Relaxed structures: AlGaN2

One point defect at a time was put into AlGaN2: N vacancy (next to 2 Al and 2 Ga); Ga vacancy; Al vacancy. The perfect cell has 32 atoms. Its lattice was held, and the atoms relaxed.

AlGaN2 (P-4m2), relaxed in r2SCAN+D3(BJ)-ATM:
{"group": "P-4m2", "cell": {"a": 3.131, "c": 8.831}, "sites": [["Al", "2g", 0, 0.5, 0.6211], ["Ga", "2g", 0, 0.5, 0.129], ["N", "1b", 0.5, 0.5, 0], ["N", "1c", 0.5, 0.5, 0.5], ["N", "2e", 0, 0, 0.2592]]}

A neutral N vacancy (next to 2 Al and 2 Ga) in AlGaN2 (P-4m2), 32-atom cell, relaxed in r2SCAN:
{"group": "Imm2", "cell": {"a": 6.276, "b": 6.276, "c": 17.701}, "sites": [["Al", "4c", 0.2496, 0, 0.499], ["Al", "4c", 0.2498, 0.5, 0.4973], ["Al", "4d", 0, 0.2488, 0.8774], ["Al", "4d", 0, 0.2495, 0.3769], ["Ga", "4c", 0.2491, 0.5, 0.2516], ["Ga", "4c", 0.2498, 0.5, 0.752], ["Ga", "4d", 0, 0.2417, 0.1204], ["Ga", "4d", 0, 0.249, 0.6236], ["N", "2a", 0, 0, 0.3172], ["N", "2a", 0, 0, 0.5585], ["N", "2a", 0, 0, 0.8172], ["N", "2b", 0, 0.5, 0.0581], ["N", "2b", 0, 0.5, 0.3173], ["N", "2b", 0, 0.5, 0.5582], ["N", "2b", 0, 0.5, 0.8178], ["N", "8e", 0.2492, 0.2492, 0.1873], ["N", "8e", 0.2497, 0.2494, 0.438]]}

A neutral N vacancy (next to 2 Al and 2 Ga) in AlGaN2 (P-4m2), 32-atom cell, relaxed in PBEsol:
{"group": "Imm2", "cell": {"a": 6.283, "b": 6.283, "c": 17.706}, "sites": [["Al", "4c", 0.2494, 0, 0.4991], ["Al", "4c", 0.2498, 0, 0.9977], ["Al", "4d", 0, 0.2487, 0.8773], ["Al", "4d", 0, 0.2497, 0.377], ["Ga", "4c", 0.2489, 0.5, 0.2514], ["Ga", "4c", 0.2499, 0.5, 0.7519], ["Ga", "4d", 0, 0.2414, 0.1203], ["Ga", "4d", 0, 0.249, 0.6237], ["N", "2a", 0, 0, 0.317], ["N", "2a", 0, 0, 0.5588], ["N", "2a", 0, 0, 0.8168], ["N", "2b", 0, 0.5, 0.0583], ["N", "2b", 0, 0.5, 0.3171], ["N", "2b", 0, 0.5, 0.5585], ["N", "2b", 0, 0.5, 0.8175], ["N", "8e", 0.249, 0.249, 0.1872], ["N", "8e", 0.2499, 0.2496, 0.4381]]}

A neutral N vacancy (next to 2 Al and 2 Ga) in AlGaN2 (P-4m2), 32-atom cell, relaxed in r2SCAN+D3(BJ)-ATM:
{"group": "Imm2", "cell": {"a": 6.262, "b": 6.262, "c": 17.662}, "sites": [["Al", "4c", 0.2495, 0, 0.9975], ["Al", "4c", 0.2496, 0, 0.499], ["Al", "4d", 0, 0.2487, 0.8774], ["Al", "4d", 0, 0.2497, 0.377], ["Ga", "4c", 0.249, 0.5, 0.2515], ["Ga", "4c", 0.2499, 0.5, 0.7521], ["Ga", "4d", 0, 0.2413, 0.1202], ["Ga", "4d", 0, 0.249, 0.6236], ["N", "2a", 0, 0, 0.3173], ["N", "2a", 0, 0, 0.5585], ["N", "2a", 0, 0, 0.8171], ["N", "2b", 0, 0.5, 0.0581], ["N", "2b", 0, 0.5, 0.3173], ["N", "2b", 0, 0.5, 0.5581], ["N", "2b", 0, 0.5, 0.8178], ["N", "8e", 0.2491, 0.2491, 0.1872], ["N", "8e", 0.2498, 0.2495, 0.4381]]}

A neutral Ga vacancy in AlGaN2 (P-4m2), 32-atom cell, spin-polarized, relaxed in r2SCAN (doubtful: the cell, or its vacuum, may be too small for this result):
{"group": "Imm2", "cell": {"a": 6.276, "b": 6.276, "c": 17.701}, "sites": [["Al", "2a", 0, 0, 0.2495], ["Al", "2a", 0, 0, 0.7475], ["Al", "2b", 0, 0.5, 0.2419], ["Al", "2b", 0, 0.5, 0.752], ["Al", "8e", 0.2439, 0.2492, 0.6292], ["Ga", "2a", 0, 0, 0.0187], ["Ga", "2a", 0, 0, 0.4996], ["Ga", "2b", 0, 0.5, 0.5024], ["Ga", "8e", 0.2439, 0.2631, 0.3705], ["N", "4c", 0.2229, 0, 0.573], ["N", "4c", 0.2401, 0.5, 0.3012], ["N", "4c", 0.2408, 0.5, 0.5706], ["N", "4c", 0.2482, 0.5, 0.8129], ["N", "4d", 0, 0.1302, 0.9211], ["N", "4d", 0, 0.2443, 0.1862], ["N", "4d", 0, 0.2537, 0.437], ["N", "4d", 0, 0.2557, 0.6919]]}

A neutral Ga vacancy in AlGaN2 (P-4m2), 32-atom cell, spin-polarized, relaxed in PBEsol (doubtful: the cell, or its vacuum, may be too small for this result):
{"group": "Imm2", "cell": {"a": 6.283, "b": 6.283, "c": 17.706}, "sites": [["Al", "2a", 0, 0, 0.2416], ["Al", "2a", 0, 0, 0.7523], ["Al", "2b", 0, 0.5, 0.2498], ["Al", "2b", 0, 0.5, 0.7476], ["Al", "8e", 0.2437, 0.2511, 0.6292], ["Ga", "2a", 0, 0, 0.5023], ["Ga", "2b", 0, 0.5, 0.0192], ["Ga", "2b", 0, 0.5, 0.4996], ["Ga", "8e", 0.2439, 0.2367, 0.3705], ["N", "4c", 0.2232, 0.5, 0.5728], ["N", "4c", 0.2398, 0, 0.3012], ["N", "4c", 0.2402, 0, 0.5705], ["N", "4c", 0.2483, 0, 0.8133], ["N", "4d", 0, 0.2441, 0.6921], ["N", "4d", 0, 0.2464, 0.4371], ["N", "4d", 0, 0.2562, 0.1861], ["N", "4d", 0, 0.3734, 0.9205]]}

A neutral Ga vacancy in AlGaN2 (P-4m2), 32-atom cell, spin-polarized, relaxed in r2SCAN+D3(BJ)-ATM (doubtful: the cell, or its vacuum, may be too small for this result):
{"group": "Imm2", "cell": {"a": 6.262, "b": 6.262, "c": 17.662}, "sites": [["Al", "2a", 0, 0, 0.2419], ["Al", "2a", 0, 0, 0.7519], ["Al", "2b", 0, 0.5, 0.2495], ["Al", "2b", 0, 0.5, 0.7475], ["Al", "8e", 0.2439, 0.2511, 0.6291], ["Ga", "2a", 0, 0, 0.5024], ["Ga", "2b", 0, 0.5, 0.019], ["Ga", "2b", 0, 0.5, 0.4994], ["Ga", "8e", 0.2441, 0.237, 0.3706], ["N", "4c", 0.224, 0.5, 0.5726], ["N", "4c", 0.2402, 0, 0.3012], ["N", "4c", 0.2405, 0, 0.5707], ["N", "4c", 0.2483, 0, 0.8129], ["N", "4d", 0, 0.2444, 0.6919], ["N", "4d", 0, 0.2462, 0.437], ["N", "4d", 0, 0.2557, 0.1861], ["N", "4d", 0, 0.3694, 0.9213]]}

A neutral Al vacancy in AlGaN2 (P-4m2), 32-atom cell, spin-polarized, relaxed in r2SCAN (doubtful: the cell, or its vacuum, may be too small for this result):
{"group": "Imm2", "cell": {"a": 6.276, "b": 6.276, "c": 17.701}, "sites": [["Al", "2a", 0, 0, 0.2469], ["Al", "2b", 0, 0.5, 0.2328], ["Al", "2b", 0, 0.5, 0.7509], ["Al", "8e", 0.2495, 0.2567, 0.6245], ["Ga", "2a", 0, 0, 0.5091], ["Ga", "2a", 0, 0, 0.9978], ["Ga", "2b", 0, 0.5, 0.0003], ["Ga", "2b", 0, 0.5, 0.5021], ["Ga", "8e", 0.2368, 0.2432, 0.3757], ["N", "4c", 0.1323, 0.5, 0.3253], ["N", "4c", 0.2434, 0.5, 0.0686], ["N", "4c", 0.244, 0, 0.0622], ["N", "4c", 0.2459, 0, 0.3084], ["N", "4d", 0, 0.2388, 0.4445], ["N", "4d", 0, 0.2428, 0.1838], ["N", "4d", 0, 0.2481, 0.9324], ["N", "4d", 0, 0.2825, 0.6803]]}

A neutral Al vacancy in AlGaN2 (P-4m2), 32-atom cell, spin-polarized, relaxed in PBEsol (doubtful: the cell, or its vacuum, may be too small for this result):
{"group": "Imm2", "cell": {"a": 6.283, "b": 6.283, "c": 17.706}, "sites": [["Al", "2a", 0, 0, 0.2471], ["Al", "2b", 0, 0.5, 0.2323], ["Al", "2b", 0, 0.5, 0.751], ["Al", "8e", 0.2493, 0.2569, 0.6244], ["Ga", "2a", 0, 0, 0.5093], ["Ga", "2a", 0, 0, 0.9976], ["Ga", "2b", 0, 0.5, 0], ["Ga", "2b", 0, 0.5, 0.502], ["Ga", "8e", 0.2365, 0.2433, 0.3758], ["N", "4c", 0.1283, 0.5, 0.3261], ["N", "4c", 0.2428, 0.5, 0.0685], ["N", "4c", 0.244, 0, 0.0619], ["N", "4c", 0.246, 0, 0.3087], ["N", "4d", 0, 0.2385, 0.4447], ["N", "4d", 0, 0.2421, 0.1837], ["N", "4d", 0, 0.2481, 0.9322], ["N", "4d", 0, 0.2822, 0.6803]]}

A neutral Al vacancy in AlGaN2 (P-4m2), 32-atom cell, spin-polarized, relaxed in r2SCAN+D3(BJ)-ATM (doubtful: the cell, or its vacuum, may be too small for this result):
{"group": "Imm2", "cell": {"a": 6.262, "b": 6.262, "c": 17.662}, "sites": [["Al", "2a", 0, 0, 0.2469], ["Al", "2b", 0, 0.5, 0.2326], ["Al", "2b", 0, 0.5, 0.751], ["Al", "8e", 0.2494, 0.2566, 0.6246], ["Ga", "2a", 0, 0, 0.5091], ["Ga", "2a", 0, 0, 0.9979], ["Ga", "2b", 0, 0.5, 0.0003], ["Ga", "2b", 0, 0.5, 0.5021], ["Ga", "8e", 0.2369, 0.2433, 0.3756], ["N", "4c", 0.1325, 0.5, 0.3251], ["N", "4c", 0.2433, 0.5, 0.0686], ["N", "4c", 0.2441, 0, 0.0623], ["N", "4c", 0.2459, 0, 0.3084], ["N", "4d", 0, 0.2388, 0.4444], ["N", "4d", 0, 0.2426, 0.1838], ["N", "4d", 0, 0.2481, 0.9324], ["N", "4d", 0, 0.2819, 0.6805]]}
